Crystal record: PtNiB2 (P21/m)

PtNiB2 was built from FeNiB2 (P21/m; itself made from FeB by substitution) by replacing Fe by Pt.

PBEsol: plane-wave DFT (Quantum ESPRESSO), gave the structure
PET-OMat-S: machine-learned potential, relaxed for itself

Computing times, on virtual CPUs of a shared server
Method | k-points | One run
PBEsol (Quantum ESPRESSO) | 9×11×7 | 2.2 min on 8 CPUs
rSCAN (VASP) | 9×11×7 | not given
PET-OMat-S | n/a | under 1 s on 1 CPU
One run is the wall time to compute the 8-atom cell from scratch, at fixed geometry with those k-points, plus any analysis of its bands, orbitals and charges, which differs between methods.

The density of states is a broadened average over interpolated bands, and can be 20% or more from the value at the Fermi level itself. The properties listed below are for a state with no moment on Ni.

The crystal is monoclinic (P21/m). Its primitive cell in extended XYZ format, in Å:
8
Lattice="4.1707 0 0.2225 0 3.1428 0 0.317 0 5.7446" pbc="T T T"
B 3.887 2.357 0.434
B 0.601 0.786 5.533
B 1.654 0.786 2.757
B 2.834 2.357 3.21
Pt 1.836 2.357 1.252
Pt 2.652 0.786 4.715
Ni 3.858 0.786 2.161
Ni 0.629 2.357 3.806

At 0 K, PET-OMat-S finds no imaginary vibration in a supercell of 32 atoms.

Formation energy (eV/atom): PBEsol gives −0.099, PET-OMat-S gives −0.056
Volume per atom (Å³): PBEsol gives 9.38, PET-OMat-S gives 9.60
Bulk modulus (GPa): PET-OMat-S gives 239
Density of states at E_F (states/eV per atom): PBEsol gives 0.29

It has no band gap in PBEsol, and the states at the Fermi level are mainly Ni d and Pt d.